Relaxed structures: ZrMo2S8

In ZrMo2S8, every Zr atom was replaced by Ti, Sn or Hf. Each began in the structure of ZrMo2S8, and the atoms and the lattice relaxed within its symmetry.

ZrMo2S8 (C2/m), unstable to distortion according to a learned potential, relaxed in r2SCAN+rVV10 (VASP):
{"group": "C2/m", "cell": {"a": 10.915, "b": 7.449, "c": 6.178, "beta": 94.6}, "sites": [["Mo", "4i", 0.146, 0.5, 0.6609], ["S", "4i", 0.1021, 0.5, 0.3129], ["S", "4i", 0.1499, 0, 0.3375], ["S", "8j", 0.1297, 0.2378, 0.836], ["Zr", "2a", 0, 0, 0]]}

TiMo2S8 (C2/m), unstable to distortion according to a learned potential, relaxed in rev-vdW-DF2 (Quantum ESPRESSO):
{"group": "C2/m", "cell": {"a": 10.134, "b": 7.099, "c": 6.425, "beta": 98.94}, "sites": [["Mo", "4i", 0.1169, 0.5, 0.6651], ["S", "4i", 0.1123, 0.5, 0.3109], ["S", "4i", 0.1436, 0, 0.3153], ["S", "8j", 0.1422, 0.2464, 0.8872], ["Ti", "2a", 0, 0, 0]]}

SnMo2S8 (C2/m), unstable to distortion according to a learned potential, relaxed in rev-vdW-DF2 (Quantum ESPRESSO):
{"group": "C2/m", "cell": {"a": 10.383, "b": 7.176, "c": 6.49, "beta": 104.36}, "sites": [["Mo", "4i", 0.1252, 0.5, 0.6506], ["S", "4i", 0.0854, 0.5, 0.2877], ["S", "4i", 0.1432, 0, 0.3654], ["S", "8j", 0.1751, 0.2274, 0.8496], ["Sn", "2a", 0, 0, 0]]}

HfMo2S8 (C2/m), unstable to distortion according to a learned potential, relaxed in rev-vdW-DF2 (Quantum ESPRESSO):
{"group": "C2/m", "cell": {"a": 10.704, "b": 7.452, "c": 6.126, "beta": 95.0}, "sites": [["Hf", "2a", 0, 0, 0], ["Mo", "4i", 0.1397, 0.5, 0.6594], ["S", "4i", 0.1008, 0.5, 0.3019], ["S", "4i", 0.1486, 0, 0.3393], ["S", "8j", 0.1339, 0.2367, 0.8438]]}

TiMo2S8 (C2/m), held on the lattice of ZrMo2S8, relaxed in r2SCAN+rVV10 (VASP):
{"group": "C2/m", "cell": {"a": 10.913, "b": 7.449, "c": 6.178, "beta": 94.59}, "sites": [["Mo", "4i", 0.1417, 0.5, 0.6743], ["S", "4i", 0.1055, 0.5, 0.3228], ["S", "4i", 0.1524, 0, 0.3078], ["S", "8j", 0.1226, 0.2332, 0.8431], ["Ti", "2a", 0, 0, 0]]}

TiMo2S8 (C2/m), held on the lattice of ZrMo2S8, relaxed in rev-vdW-DF2 (Quantum ESPRESSO):
{"group": "C2/m", "cell": {"a": 10.768, "b": 7.491, "c": 6.127, "beta": 95.03}, "sites": [["Mo", "4i", 0.1363, 0.5, 0.6714], ["S", "4i", 0.1029, 0.5, 0.3109], ["S", "4i", 0.1517, 0, 0.3111], ["S", "8j", 0.1281, 0.2357, 0.8546], ["Ti", "2a", 0, 0, 0]]}
